Relaxed structures: Mg3HgS4

Shear strain was applied to Mg3HgS4 between [100] and [010]. The strain is the decrease of the right angle between them, in hundredths of a radian. Indices refer to the conventional cell of the ordered crystal (Cmmm). On the cubic axes of the simpler crystal in which Mg and Hg aren't told apart, [010] is of the type <100> and [100] is of the type <110>. Only the atoms relaxed in the strained cells.

Mg3HgS4 (Cmmm), relaxed in HSE06 (our DFT code):
{"group": "Cmmm", "cell": {"a": 7.474, "b": 10.603, "c": 3.743}, "sites": [["Hg", "2a", 0, 0, 0], ["Mg", "2b", 0, 0.5, 0], ["Mg", "4f", 0.25, 0.25, 0.5], ["S", "4h", 0.2395, 0.5, 0.5], ["S", "4i", 0, 0.2566, 0]]}

Mg3HgS4 (Cmmm), relaxed in vdW-DF3-opt1 (Quantum ESPRESSO):
{"group": "Cmmm", "cell": {"a": 7.466, "b": 10.587, "c": 3.741}, "sites": [["Hg", "2a", 0, 0, 0], ["Mg", "2b", 0, 0.5, 0], ["Mg", "4f", 0.25, 0.25, 0.5], ["S", "4h", 0.238, 0.5, 0.5], ["S", "4i", 0, 0.257, 0]]}

Mg3HgS4 (Cmmm), relaxed in HISS (our DFT code):
{"group": "Cmmm", "cell": {"a": 7.46, "b": 10.581, "c": 3.735}, "sites": [["Hg", "2a", 0, 0, 0], ["Mg", "2b", 0, 0.5, 0], ["Mg", "4f", 0.25, 0.25, 0.5], ["S", "4h", 0.2401, 0.5, 0.5], ["S", "4i", 0, 0.2562, 0]]}

Mg3HgS4 (Cmmm), relaxed in AM05 (SIESTA):
{"group": "Cmmm", "cell": {"a": 7.495, "b": 10.625, "c": 3.754}, "sites": [["Hg", "2a", 0, 0, 0], ["Mg", "2b", 0, 0.5, 0], ["Mg", "4f", 0.25, 0.25, 0.5], ["S", "4h", 0.2405, 0.5, 0.5], ["S", "4i", 0, 0.2559, 0]]}

Mg3HgS4 (Cmmm), +1.8% shear strain between [100] and [010], relaxed in HSE06 (our DFT code):
{"group": "P2/m", "cell": {"a": 6.431, "b": 3.743, "c": 6.541, "beta": 109.64}, "sites": [["Hg", "1a", 0, 0, 0], ["Mg", "1e", 0.5, 0.5, 0], ["Mg", "1f", 0, 0.5, 0.5], ["Mg", "1g", 0.5, 0, 0.5], ["S", "2m", 0.2569, 0, 0.7438], ["S", "2n", 0.26, 0.5, 0.2611]]}

Mg3HgS4 (Cmmm), +1.8% shear strain between [100] and [010], relaxed in PBEsol (our DFT code):
{"group": "P2/m", "cell": {"a": 6.409, "b": 3.732, "c": 6.518, "beta": 109.84}, "sites": [["Hg", "1a", 0, 0, 0], ["Mg", "1e", 0.5, 0.5, 0], ["Mg", "1f", 0, 0.5, 0.5], ["Mg", "1g", 0.5, 0, 0.5], ["S", "2m", 0.2579, 0, 0.7426], ["S", "2n", 0.258, 0.5, 0.2588]]}

Mg3HgS4 (Cmmm), +1.8% shear strain between [100] and [010], relaxed in r2SCAN (our DFT code):
{"group": "P2/m", "cell": {"a": 6.448, "b": 3.75, "c": 6.558, "beta": 109.7}, "sites": [["Hg", "1a", 0, 0, 0], ["Mg", "1e", 0.5, 0.5, 0], ["Mg", "1f", 0, 0.5, 0.5], ["Mg", "1g", 0.5, 0, 0.5], ["S", "2m", 0.2574, 0, 0.7433], ["S", "2n", 0.2604, 0.5, 0.2614]]}

Mg3HgS4 (Cmmm), +1.8% shear strain between [100] and [010], relaxed in vdW-DF3-opt1 (Quantum ESPRESSO):
{"group": "P2/m", "cell": {"a": 6.423, "b": 3.741, "c": 6.533, "beta": 109.63}, "sites": [["Hg", "1a", 0, 0, 0], ["Mg", "1e", 0.5, 0.5, 0], ["Mg", "1f", 0, 0.5, 0.5], ["Mg", "1g", 0.5, 0, 0.5], ["S", "2m", 0.2573, 0, 0.7435], ["S", "2n", 0.2616, 0.5, 0.2627]]}

Mg3HgS4 (Cmmm), +1.8% shear strain between [100] and [010], relaxed in HISS (our DFT code):
{"group": "P2/m", "cell": {"a": 6.418, "b": 3.735, "c": 6.528, "beta": 109.62}, "sites": [["Hg", "1a", 0, 0, 0], ["Mg", "1e", 0.5, 0.5, 0], ["Mg", "1f", 0, 0.5, 0.5], ["Mg", "1g", 0.5, 0, 0.5], ["S", "2m", 0.2564, 0, 0.7443], ["S", "2n", 0.2596, 0.5, 0.2606]]}

Mg3HgS4 (Cmmm), +1.8% shear strain between [100] and [010], relaxed in AM05 (SIESTA):
{"group": "P2/m", "cell": {"a": 6.446, "b": 3.754, "c": 6.556, "beta": 109.6}, "sites": [["Hg", "1a", 0, 0, 0], ["Mg", "1e", 0.5, 0.5, 0], ["Mg", "1f", 0, 0.5, 0.5], ["Mg", "1g", 0.5, 0, 0.5], ["S", "2m", 0.2561, 0, 0.7445], ["S", "2n", 0.2591, 0.5, 0.26]]}

Mg3HgS4 (Cmmm), +3.6% shear strain between [100] and [010], relaxed in HSE06 (our DFT code):
{"group": "P2/m", "cell": {"a": 6.376, "b": 3.743, "c": 6.596, "beta": 109.65}, "sites": [["Hg", "1a", 0, 0, 0], ["Mg", "1e", 0.5, 0.5, 0], ["Mg", "1f", 0, 0.5, 0.5], ["Mg", "1g", 0.5, 0, 0.5], ["S", "2m", 0.2572, 0, 0.7444], ["S", "2n", 0.2596, 0.5, 0.2618]]}

Mg3HgS4 (Cmmm), +3.6% shear strain between [100] and [010], relaxed in PBEsol (our DFT code):
{"group": "P2/m", "cell": {"a": 6.354, "b": 3.732, "c": 6.573, "beta": 109.84}, "sites": [["Hg", "1a", 0, 0, 0], ["Mg", "1e", 0.5, 0.5, 0], ["Mg", "1f", 0, 0.5, 0.5], ["Mg", "1g", 0.5, 0, 0.5], ["S", "2m", 0.2582, 0, 0.743], ["S", "2n", 0.2576, 0.5, 0.2593]]}

Mg3HgS4 (Cmmm), +3.6% shear strain between [100] and [010], relaxed in r2SCAN (our DFT code):
{"group": "P2/m", "cell": {"a": 6.393, "b": 3.75, "c": 6.613, "beta": 109.71}, "sites": [["Hg", "1a", 0, 0, 0], ["Mg", "1e", 0.5, 0.5, 0], ["Mg", "1f", 0, 0.5, 0.5], ["Mg", "1g", 0.5, 0, 0.5], ["S", "2m", 0.2577, 0, 0.7438], ["S", "2n", 0.2599, 0.5, 0.2621]]}

Mg3HgS4 (Cmmm), +3.6% shear strain between [100] and [010], relaxed in vdW-DF3-opt1 (Quantum ESPRESSO):
{"group": "P2/m", "cell": {"a": 6.368, "b": 3.741, "c": 6.588, "beta": 109.64}, "sites": [["Hg", "1a", 0, 0, 0], ["Mg", "1e", 0.5, 0.5, 0], ["Mg", "1f", 0, 0.5, 0.5], ["Mg", "1g", 0.5, 0, 0.5], ["S", "2m", 0.2576, 0, 0.7441], ["S", "2n", 0.2612, 0.5, 0.2635]]}

Mg3HgS4 (Cmmm), +3.6% shear strain between [100] and [010], relaxed in HISS (our DFT code):
{"group": "P2/m", "cell": {"a": 6.363, "b": 3.735, "c": 6.582, "beta": 109.62}, "sites": [["Hg", "1a", 0, 0, 0], ["Mg", "1e", 0.5, 0.5, 0], ["Mg", "1f", 0, 0.5, 0.5], ["Mg", "1g", 0.5, 0, 0.5], ["S", "2m", 0.2567, 0, 0.7449], ["S", "2n", 0.2591, 0.5, 0.2613]]}

Mg3HgS4 (Cmmm), +3.6% shear strain between [100] and [010], relaxed in AM05 (SIESTA):
{"group": "P2/m", "cell": {"a": 6.391, "b": 3.754, "c": 6.612, "beta": 109.61}, "sites": [["Hg", "1a", 0, 0, 0], ["Mg", "1e", 0.5, 0.5, 0], ["Mg", "1f", 0, 0.5, 0.5], ["Mg", "1g", 0.5, 0, 0.5], ["S", "2m", 0.2564, 0, 0.7449], ["S", "2n", 0.2588, 0.5, 0.2605]]}

Mg3HgS4 (Cmmm), +5.4% shear strain between [100] and [010], relaxed in HSE06 (our DFT code):
{"group": "P2/m", "cell": {"a": 6.321, "b": 3.743, "c": 6.651, "beta": 109.66}, "sites": [["Hg", "1a", 0, 0, 0], ["Mg", "1e", 0.5, 0.5, 0], ["Mg", "1f", 0, 0.5, 0.5], ["Mg", "1g", 0.5, 0, 0.5], ["S", "2m", 0.2575, 0, 0.745], ["S", "2n", 0.2592, 0.5, 0.2626]]}

Mg3HgS4 (Cmmm), +5.4% shear strain between [100] and [010], relaxed in PBEsol (our DFT code):
{"group": "P2/m", "cell": {"a": 6.3, "b": 3.732, "c": 6.628, "beta": 109.86}, "sites": [["Hg", "1a", 0, 0, 0], ["Mg", "1e", 0.5, 0.5, 0], ["Mg", "1f", 0, 0.5, 0.5], ["Mg", "1g", 0.5, 0, 0.5], ["S", "2m", 0.2584, 0, 0.7434], ["S", "2n", 0.2573, 0.5, 0.2598]]}

Mg3HgS4 (Cmmm), +5.4% shear strain between [100] and [010], relaxed in r2SCAN (our DFT code):
{"group": "P2/m", "cell": {"a": 6.338, "b": 3.75, "c": 6.668, "beta": 109.73}, "sites": [["Hg", "1a", 0, 0, 0], ["Mg", "1e", 0.5, 0.5, 0], ["Mg", "1f", 0, 0.5, 0.5], ["Mg", "1g", 0.5, 0, 0.5], ["S", "2m", 0.258, 0, 0.7444], ["S", "2n", 0.2595, 0.5, 0.2629]]}

Mg3HgS4 (Cmmm), +5.4% shear strain between [100] and [010], relaxed in vdW-DF3-opt1 (Quantum ESPRESSO):
{"group": "P2/m", "cell": {"a": 6.313, "b": 3.741, "c": 6.643, "beta": 109.65}, "sites": [["Hg", "1a", 0, 0, 0], ["Mg", "1e", 0.5, 0.5, 0], ["Mg", "1f", 0, 0.5, 0.5], ["Mg", "1g", 0.5, 0, 0.5], ["S", "2m", 0.2577, 0, 0.745], ["S", "2n", 0.2611, 0.5, 0.2646]]}

Mg3HgS4 (Cmmm), +5.4% shear strain between [100] and [010], relaxed in HISS (our DFT code):
{"group": "P2/m", "cell": {"a": 6.308, "b": 3.735, "c": 6.637, "beta": 109.64}, "sites": [["Hg", "1a", 0, 0, 0], ["Mg", "1e", 0.5, 0.5, 0], ["Mg", "1f", 0, 0.5, 0.5], ["Mg", "1g", 0.5, 0, 0.5], ["S", "2m", 0.2569, 0, 0.7455], ["S", "2n", 0.2588, 0.5, 0.2622]]}

Mg3HgS4 (Cmmm), +5.4% shear strain between [100] and [010], relaxed in AM05 (SIESTA):
{"group": "P2/m", "cell": {"a": 6.336, "b": 3.754, "c": 6.667, "beta": 109.62}, "sites": [["Hg", "1a", 0, 0, 0], ["Mg", "1e", 0.5, 0.5, 0], ["Mg", "1f", 0, 0.5, 0.5], ["Mg", "1g", 0.5, 0, 0.5], ["S", "2m", 0.2565, 0, 0.7454], ["S", "2n", 0.2585, 0.5, 0.2612]]}
